Relaxed structures: RhPd8

Films of RhPd8 with (110) faces were cut to different thicknesses. Each has the bulk's composition, and bare surfaces. Indices refer to the conventional cell of the ordered crystal (I4/mmm). On the cubic axes of the simpler crystal in which Rh and Pd aren't told apart, (110) is of the type {100}. The in-plane lattice was held at the bulk's, and all atoms relaxed.

The (110) surface of RhPd8 (I4/mmm), 5.8 Å film, relaxed in r2SCAN:
9
Lattice="6.1601 -0.0019 0 -1.2301 3.6954 0 0 0 16.8503" pbc="T T F"
Pd 0 0 6.523
Pd 3.732 1.242 6.528
Pd 1.198 2.451 6.528
Pd 1.857 0.618 8.425
Rh -0.615 1.848 8.425
Pd 3.073 3.075 8.425
Pd 0 0 10.328
Pd 3.732 1.242 10.323
Pd 1.198 2.451 10.323

The (110) surface of RhPd8 (I4/mmm), 5.8 Å film, relaxed in PBEsol:
9
Lattice="6.1132 0 0 -1.2196 3.6639 0 0 0 16.8503" pbc="T T F"
Pd 0 0 6.54
Pd 3.697 1.231 6.544
Pd 1.197 2.433 6.544
Pd 1.84 0.612 8.425
Rh -0.61 1.832 8.425
Pd 3.054 3.052 8.425
Pd 0 0 10.31
Pd 3.697 1.231 10.306
Pd 1.197 2.433 10.306

The (110) surface of RhPd8 (I4/mmm), 17.4 Å film, relaxed in r2SCAN:
27
Lattice="6.1601 -0.0019 0 -1.2301 3.6954 0 0 0 28.4508" pbc="T T F"
Pd 0 0 6.487
Pd 3.718 1.237 6.486
Pd 1.212 2.456 6.486
Pd 1.846 0.615 8.395
Rh -0.615 1.848 8.384
Pd 3.084 3.079 8.395
Pd 0 0 10.307
Pd 3.712 1.236 10.324
Pd 1.218 2.458 10.324
Pd 1.841 0.613 12.285
Pd -0.615 1.848 12.292
Pd 3.089 3.081 12.285
Rh 0 0 14.225
Pd 3.713 1.236 14.225
Pd 1.217 2.458 14.225
Pd 1.841 0.613 16.166
Pd -0.615 1.848 16.158
Pd 3.089 3.081 16.166
Pd 0 0 18.144
Pd 3.712 1.236 18.127
Pd 1.218 2.458 18.127
Pd 1.846 0.615 20.056
Rh -0.615 1.848 20.067
Pd 3.084 3.079 20.056
Pd 0 0 21.964
Pd 3.718 1.237 21.965
Pd 1.212 2.456 21.965

The (110) surface of RhPd8 (I4/mmm), 17.4 Å film, relaxed in PBEsol:
27
Lattice="6.1132 0 0 -1.2196 3.6639 0 0 0 28.4508" pbc="T T F"
Pd 0 0 6.546
Pd 3.685 1.227 6.544
Pd 1.209 2.437 6.544
Pd 1.831 0.61 8.435
Rh -0.61 1.832 8.422
Pd 3.062 3.054 8.435
Pd 0 0 10.337
Pd 3.682 1.226 10.353
Pd 1.212 2.438 10.353
Pd 1.827 0.608 12.299
Pd -0.61 1.832 12.305
Pd 3.066 3.056 12.299
Rh 0 0 14.225
Pd 3.684 1.226 14.225
Pd 1.209 2.437 14.225
Pd -0.61 1.832 16.146
Pd 1.827 0.608 16.152
Pd 3.066 3.056 16.152
Pd 0 0 18.114
Pd 3.682 1.226 18.098
Pd 1.212 2.438 18.098
Pd 1.831 0.61 20.015
Rh -0.61 1.832 20.029
Pd 3.062 3.054 20.015
Pd 0 0 21.905
Pd 3.685 1.227 21.907
Pd 1.209 2.437 21.907
